Computed properties of SnGe4Si (P3m1)

The starting structure is that of Ge (Fd-3m), with 1/6 of the Ge replaced by Sn and 1/6 of the Ge replaced by Si in one ordered arrangement.

How was it computed?
The geometry is from PBE (our DFT code, 420 eV cutoff) under symmetry constraints. Values from the machine-learned potential MACE-MPA-0 and r2SCAN (our DFT code) follow a separate relaxation.

Computing times, on virtual CPUs of a shared Intel Xeon (Granite Rapids) server
Method | k-points | One run
PBE (our DFT code) | 7×7×3 | 36 s on 1 CPU
r2SCAN (our DFT code) | 7×7×3 | 22 s on 1 CPU
PBE0 (PySCF) | 4×4×2 | not given
MACE-MPA-0 | n/a | under 1 s on 1 CPU
One run is the wall time to compute the 6-atom cell from scratch, at fixed geometry with those k-points, plus any analysis of its bands, orbitals and charges, which differs between methods.

What does the calculation predict?
Method | Formation energy (eV/atom) | Volume per atom (Å³) | Bulk modulus (GPa) | Highest TO phonon at Γ (cm⁻¹)
PBE | 0.064 | 25.22 | 57 | 365
MACE-MPA-0 | 0.058 | 24.65 | 65 | 323
r2SCAN | 0.065 | 24.24 | 67 | 389

It has no band gap in PBE.

What is known of its stability?
At 0 K, PBE finds no imaginary vibration at the zone centre. In PBE it is unstable against its elements.

Where are the atoms?
The crystal is trigonal (P3m1). Its primitive cell in JSON:
{"lattice_angstrom": [[0.0, -3.5905, 2.073], [0.0, 3.5905, 2.073], [-10.1652, 0.0, 0.0]], "species": ["Si", "Ge", "Ge", "Ge", "Ge", "Sn"], "fractional": [[0.6667, 0.3333, 0.3397], [0.6667, 0.3333, 0.1021], [0.3333, 0.6667, 0.4121], [0.3333, 0.6667, 0.6585], [0.0, 0.0, 0.737], [0.0, 0.0, 0.0006]]}

Si has 4 Ge at 2.42 to 2.50 Å; Sn has 4 Ge at 2.61 to 2.68 Å.